Relaxed structures: Ca2Al2O5

In Ca2Al2O5, one Ca atom in 8 was replaced by Na, Sr or Ag. All runs used one cell of 36 atoms, in which the atoms and the lattice relaxed.

Na substituting for Ca in Ca2Al2O5 (Ima2), 1 in 8, spin-polarized, relaxed in r2SCAN:
36
Lattice="0.0095 5.444 -5.176 -0.0112 -5.4338 -5.1656 -7.1917 -2.7357 2.5868" pbc="T T T"
O -2.058 -0.3 -7.884
Ca -5.611 -2.588 -7.795
Ca -1.589 -2.548 -7.769
O -0.154 1.366 -6.533
O -3.601 -4.701 -5.796
O -3.598 0.739 -5.799
O -5.171 -2.425 -5.381
O -2.054 -2.397 -5.299
O -2.06 3.039 -5.314
Al -7.12 -2.727 -5.206
Ca -5.605 -0.166 -5.182
Ca -1.529 -0.132 -5.203
Al -3.619 -3.121 -4.959
Al -3.605 2.307 -4.97
O -7.049 -4.095 -3.938
O -0.165 -4.067 -3.925
O -7.05 1.355 -3.926
O -0.155 1.389 -3.912
O -3.616 -3.462 -3.225
O -3.57 1.97 -3.214
O -5.183 -5.77 -2.707
O -5.179 -0.259 -2.711
O -2.034 -0.311 -2.724
Al -7.174 -5.444 -2.632
Na -5.576 -2.564 -2.559
Ca -1.61 -2.568 -2.59
Al -7.109 -0.041 -2.64
Al -3.632 -5.011 -2.388
Al -3.594 0.4 -2.387
O -7.05 -4.127 -1.324
O -7.039 1.331 -1.341
O -0.168 1.348 -1.335
Al -7.151 -2.736 -0.068
O -5.2 -2.439 -0.015
Ca -5.602 -0.175 -0.018
Ca -1.577 -0.163 0.002

Na substituting for Ca in Ca2Al2O5 (Ima2), 1 in 8, spin-polarized, relaxed in PBEsol:
36
Lattice="0.0085 5.4388 -5.1741 -0.0107 -5.4294 -5.1646 -7.1767 -2.7322 2.5856" pbc="T T T"
O -2.041 -0.307 -7.887
Ca -5.602 -2.581 -7.794
Ca -1.583 -2.544 -7.761
O -0.164 1.366 -6.534
O -3.593 -4.713 -5.784
O -3.588 0.725 -5.787
O -5.163 -2.414 -5.391
O -2.042 -2.387 -5.308
O -2.042 3.04 -5.317
Al -7.118 -2.724 -5.208
Ca -5.597 -0.17 -5.178
Ca -1.521 -0.138 -5.201
Al -3.61 -3.116 -4.962
Al -3.594 2.307 -4.966
O -7.031 -4.093 -3.94
O -0.171 -4.063 -3.925
O -7.037 1.359 -3.924
O -0.163 1.391 -3.907
O -3.597 -3.45 -3.218
O -3.56 1.985 -3.199
O -5.174 -5.771 -2.714
O -5.174 -0.261 -2.721
O -2.024 -0.318 -2.731
Al -7.163 -5.439 -2.633
Na -5.555 -2.56 -2.554
Ca -1.602 -2.561 -2.591
Al -7.112 -0.039 -2.64
Al -3.619 -5.011 -2.388
Al -3.588 0.398 -2.388
O -7.032 -4.127 -1.319
O -7.025 1.33 -1.342
O -0.175 1.344 -1.333
Al -7.145 -2.732 -0.067
O -5.19 -2.426 -0.014
Ca -5.595 -0.176 -0.019
Ca -1.573 -0.165 0.004

Na substituting for Ca in Ca2Al2O5 (Ima2), 1 in 8, spin-polarized, relaxed in r2SCAN+D3(BJ)-ATM:
36
Lattice="0.0093 5.4297 -5.1617 -0.0117 -5.4196 -5.1514 -7.1736 -2.7288 2.5792" pbc="T T T"
O -2.051 -0.298 -7.863
Ca -5.598 -2.584 -7.774
Ca -1.585 -2.543 -7.746
O -0.157 1.362 -6.515
O -3.592 -4.691 -5.777
O -3.588 0.734 -5.781
O -5.159 -2.417 -5.368
O -2.047 -2.39 -5.284
O -2.05 3.031 -5.3
Al -7.106 -2.72 -5.192
Ca -5.591 -0.165 -5.166
Ca -1.525 -0.132 -5.188
Al -3.595 2.302 -4.957
Al -3.611 -3.111 -4.945
O -7.029 -4.084 -3.927
O -0.167 -4.056 -3.914
O -7.032 1.352 -3.916
O -0.157 1.385 -3.902
O -3.61 -3.449 -3.212
O -3.561 1.966 -3.203
O -5.17 -5.758 -2.702
O -5.167 -0.262 -2.705
O -2.027 -0.312 -2.718
Al -7.156 -5.43 -2.626
Na -5.565 -2.558 -2.552
Ca -1.605 -2.563 -2.585
Al -7.098 -0.041 -2.633
Al -3.624 -4.999 -2.381
Al -3.585 0.396 -2.381
O -7.028 -4.116 -1.321
O -7.021 1.327 -1.338
O -0.17 1.344 -1.332
Al -7.134 -2.729 -0.069
O -5.186 -2.431 -0.018
Ca -5.588 -0.173 -0.02
Ca -1.572 -0.16 0.001

Sr substituting for Ca in Ca2Al2O5 (Ima2), 1 in 8, relaxed in r2SCAN:
36
Lattice="-0.0003 5.4132 -5.2455 0.0179 -5.42 -5.2525 -7.2352 -2.6946 2.6348" pbc="T T T"
O -2.011 -0.342 -7.962
Ca -5.671 -2.565 -7.888
Ca -1.524 -2.591 -7.901
Al -0.026 -0.013 -7.923
O -0.151 1.346 -6.612
O -3.599 -4.692 -5.913
O -3.616 0.773 -5.91
O -5.141 -2.398 -5.359
O -2.017 -2.405 -5.418
O -2.05 3.016 -5.363
Al -0.046 -2.718 -5.301
Ca -5.683 -0.128 -5.274
Ca -1.548 -0.124 -5.268
Al -3.57 -3.125 -5.077
Al -3.615 2.317 -5.01
O -7.093 -4.062 -3.984
O -0.142 -4.062 -3.983
O -7.115 1.387 -3.966
O -0.152 1.377 -3.965
O -3.48 -3.525 -3.343
O -3.604 2.001 -3.253
O -2.071 -0.299 -2.767
O -5.213 -0.206 -2.76
O -5.171 -5.69 -2.734
Al -7.219 0.022 -2.66
Al -0.025 0.003 -2.662
Sr -5.584 -2.612 -2.624
Ca -1.533 -2.569 -2.622
Al -3.574 -5.039 -2.418
Al -3.623 0.434 -2.419
O -7.129 -4.083 -1.325
O -0.164 1.335 -1.347
O -7.092 1.363 -1.343
O -5.193 -2.389 -0.05
Ca -5.688 -0.108 0.018
Ca -1.562 -0.14 -0.009

Sr substituting for Ca in Ca2Al2O5 (Ima2), 1 in 8, relaxed in PBEsol:
36
Lattice="-0.0002 5.4124 -5.2409 0.0175 -5.4179 -5.2466 -7.2104 -2.6945 2.6323" pbc="T T T"
O -2.002 -0.35 -7.965
Ca -5.656 -2.564 -7.885
Ca -1.516 -2.583 -7.884
Al -0.011 -0.011 -7.916
O -0.159 1.345 -6.605
O -3.588 -4.703 -5.895
O -3.604 0.758 -5.891
O -5.139 -2.39 -5.355
O -2.009 -2.393 -5.419
O -2.033 3.024 -5.366
Al -0.027 -2.717 -5.295
Ca -5.666 -0.128 -5.26
Ca -1.539 -0.132 -5.266
Al 0.003 2.716 -5.291
Al -3.563 -3.121 -5.071
Al -3.599 2.319 -5.006
O -7.059 -4.061 -3.98
O -0.144 -4.059 -3.978
O -7.085 1.387 -3.962
O -0.16 1.379 -3.961
O -3.472 -3.51 -3.326
O -3.591 2.015 -3.238
O -2.055 -0.308 -2.773
O -5.197 -0.216 -2.768
O -5.167 -5.695 -2.735
Al -0.031 0.003 -2.661
Sr -5.573 -2.603 -2.619
Ca -1.523 -2.567 -2.625
Al -3.565 -5.04 -2.414
Al -3.608 0.432 -2.417
O -7.096 -4.083 -1.323
O -0.168 1.332 -1.344
O -7.059 1.361 -1.343
O -5.179 -2.379 -0.058
Ca -5.673 -0.114 0.012
Ca -1.553 -0.14 -0.002

Sr substituting for Ca in Ca2Al2O5 (Ima2), 1 in 8, relaxed in r2SCAN+D3(BJ)-ATM:
36
Lattice="-0.0002 5.4002 -5.2317 0.018 -5.4066 -5.2384 -7.2175 -2.688 2.628" pbc="T T T"
Ca -5.657 -2.56 -7.87
Ca -1.519 -2.584 -7.877
O -2.006 -0.342 -7.944
Al -0.017 -0.012 -7.902
O -0.152 1.342 -6.594
O -3.59 -4.684 -5.895
O -3.608 0.769 -5.892
O -2.013 -2.397 -5.406
Al -0.041 -2.711 -5.286
O -5.133 -2.392 -5.346
Ca -5.669 -0.124 -5.257
Ca -1.543 -0.124 -5.257
O -2.042 3.009 -5.35
Al -3.563 -3.116 -5.065
Al -3.604 2.313 -4.996
O -7.072 -4.052 -3.973
O -0.142 -4.051 -3.972
O -7.097 1.384 -3.955
O -0.153 1.374 -3.955
O -3.472 -3.516 -3.333
O -3.594 1.999 -3.241
O -2.064 -0.3 -2.762
O -5.2 -0.206 -2.755
O -5.162 -5.676 -2.727
Al -7.205 0.022 -2.654
Al -0.032 0.003 -2.655
Sr -5.569 -2.605 -2.613
Ca -1.529 -2.565 -2.617
Al -3.566 -5.029 -2.411
Al -3.613 0.432 -2.413
O -7.111 -4.073 -1.321
O -0.166 1.331 -1.343
O -7.072 1.359 -1.339
O -5.18 -2.381 -0.049
Ca -5.674 -0.108 0.017
Ca -1.559 -0.137 -0.004

Ag substituting for Ca in Ca2Al2O5 (Ima2), 1 in 8, spin-polarized, relaxed in r2SCAN:
36
Lattice="-0.0026 5.4334 -5.2704 -0.0252 -5.4063 -5.2424 -7.1235 -2.7317 2.6164" pbc="T T T"
O -2.095 -0.257 -8.066
Ca -5.613 -2.574 -7.943
Ca -1.579 -2.492 -7.888
O -0.213 1.396 -6.672
O -3.584 -4.682 -5.907
O -3.583 0.766 -5.933
O -5.147 -2.403 -5.522
Al -0.025 2.721 -5.353
Al -7.064 -2.703 -5.312
O -2.056 -2.373 -5.327
Ca -5.6 -0.157 -5.291
Ca -1.486 -0.121 -5.319
O -2.01 3.005 -5.341
Al -3.625 -3.098 -5.06
Al -3.57 2.29 -5.021
O -7.044 -4.076 -4.035
O -0.176 -4.038 -4.002
O -7.002 1.345 -4.012
O -0.057 1.336 -4.028
O -3.689 -3.421 -3.29
O -3.535 1.93 -3.267
O -5.166 -5.754 -2.782
O -5.084 -0.328 -2.835
O -1.972 -0.326 -2.787
Al -7.113 -5.426 -2.705
Ca -1.577 -2.602 -2.679
Ag -5.53 -2.481 -2.45
Al -3.647 -4.985 -2.422
Al -3.521 0.381 -2.423
O -6.908 -4.082 -1.38
O -6.966 1.301 -1.393
O -0.216 1.358 -1.391
Al -7.12 -2.749 -0.031
Ca -5.59 -0.152 -0.001
Ca -1.533 -0.137 0.027
O -5.137 -2.412 0.084

Ag substituting for Ca in Ca2Al2O5 (Ima2), 1 in 8, spin-polarized, relaxed in PBEsol:
36
Lattice="-0.0017 5.434 -5.267 -0.0272 -5.4062 -5.2383 -7.099 -2.734 2.6139" pbc="T T T"
O -2.076 -0.26 -8.069
Ca -5.597 -2.569 -7.937
Ca -1.574 -2.487 -7.888
O -0.223 1.397 -6.67
O -3.574 -4.694 -5.892
O -3.568 0.75 -5.917
O -5.132 -2.393 -5.536
Al -7.052 -2.705 -5.311
O -2.041 -2.362 -5.323
Ca -5.584 -0.167 -5.289
Ca -1.47 -0.121 -5.31
Al -0.014 2.717 -5.348
O -2.001 3.016 -5.341
Al -3.613 -3.095 -5.057
Al -3.559 2.288 -5.017
O -7.022 -4.081 -4.036
O -0.186 -4.034 -3.998
O -6.973 1.342 -4.012
O -0.06 1.34 -4.021
O -3.677 -3.409 -3.277
O -3.523 1.939 -3.253
O -5.152 -5.767 -2.793
O -5.074 -0.338 -2.846
O -1.961 -0.339 -2.798
Al -7.102 -5.429 -2.705
Ca -1.573 -2.598 -2.67
Al -3.636 -4.988 -2.419
Ag -5.504 -2.482 -2.438
Al -3.509 0.376 -2.421
O -6.867 -4.082 -1.383
O -6.935 1.299 -1.394
O -0.231 1.356 -1.389
Al -7.092 -2.749 -0.034
Ca -5.574 -0.156 0.006
Ca -1.525 -0.144 0.027
O -5.128 -2.403 0.093

Ag substituting for Ca in Ca2Al2O5 (Ima2), 1 in 8, spin-polarized, relaxed in r2SCAN+D3(BJ)-ATM:
36
Lattice="-0.0024 5.4198 -5.2559 -0.0254 -5.3922 -5.2274 -7.1069 -2.7251 2.6091" pbc="T T T"
O -2.085 -0.256 -8.043
Ca -5.6 -2.568 -7.919
Ca -1.574 -2.488 -7.866
O -0.214 1.392 -6.652
O -3.576 -4.672 -5.889
O -3.574 0.761 -5.913
O -5.136 -2.396 -5.508
Al -7.053 -2.696 -5.298
O -2.049 -2.365 -5.314
Ca -5.587 -0.157 -5.276
Ca -1.484 -0.119 -5.301
Al -0.023 2.714 -5.337
O -2.007 3.001 -5.33
Al -3.616 -3.088 -5.046
Al -3.563 2.286 -5.007
O -7.025 -4.065 -4.021
O -0.177 -4.027 -3.989
O -6.985 1.342 -4.001
O -0.059 1.335 -4.016
O -3.679 -3.411 -3.279
O -3.526 1.928 -3.256
O -5.153 -5.742 -2.776
O -5.072 -0.329 -2.83
O -1.967 -0.326 -2.783
Al -7.1 -5.412 -2.696
Ca -1.575 -2.595 -2.668
Al -3.636 -4.974 -2.414
Ag -5.518 -2.476 -2.447
Al -3.513 0.378 -2.417
O -6.89 -4.072 -1.376
O -6.949 1.297 -1.389
O -0.218 1.354 -1.386
Al -7.102 -2.741 -0.032
Ca -5.576 -0.149 0.001
Ca -1.529 -0.136 0.025
O -5.127 -2.404 0.084
